Crystal record: IrRhAl (P3m1)

IrRhAl was built from CoAgAl (P3m1; itself made from Al by substitution) by replacing Ag by Rh, then replacing Co by Ir.

Method
Quantum ESPRESSO relaxed the cell in PBEsol, with GBRV 1.5 ultrasoft PBEsol pseudopotentials, cutoffs of 45 Ry for the orbitals and 360 Ry for the density, and Gaussian smearing of 0.1 eV. That geometry also served for LAK (VASP). A copy was also relaxed with the machine-learned potential MACE-MPA-0.

Computing times, on virtual CPUs of a shared server
Method | k-points | One run
PBEsol (Quantum ESPRESSO) | 15×15×6 | 1.7 min on 1 CPU
LAK (VASP) | 15×15×6 | not given
MACE-MPA-0 | n/a | under 1 s on 1 CPU
One run is the wall time to compute the 3-atom cell from scratch, at fixed geometry with those k-points, plus any analysis of its bands, orbitals and charges, which differs between methods.

The density of states is a broadened average over interpolated bands, and can be 20% or more from the value at the Fermi level itself. The Fermi velocity is from interpolated bands, which at times puts it 10 to 20% too low.

Structure
The crystal is trigonal (P3m1). Its primitive cell in extended XYZ format, in Å:
3
Lattice="1.3758 2.3829 0 1.3758 -2.3829 0 0 0 -6.2711" pbc="T T T"
Al 1.376 0.794 -4.197
Ir 1.376 -0.794 -2.181
Rh 0 0 -6.164

Properties
Formation energy (eV/atom): PBEsol gives −0.458, MACE-MPA-0 gives −0.471
Volume per atom (Å³): PBEsol gives 13.71, MACE-MPA-0 gives 14.11
Bulk modulus (GPa): MACE-MPA-0 gives 222
Density of states at E_F (states/eV per atom): PBEsol gives 0.86, LAK gives 0.75
Mean Fermi velocity (10⁵ m/s): PBEsol gives 3.4, LAK gives 3.9

It has no band gap in PBEsol, and the states at the Fermi level are mainly Ir d and Rh d. In GPAW, PBEsol gives a density of states at E_F of 0.65 states/eV per atom and a mean Fermi velocity of 3.9 × 10⁵ m/s.

Stability
At 0 K, MACE-MPA-0 finds no imaginary vibration in a supercell of 12 atoms.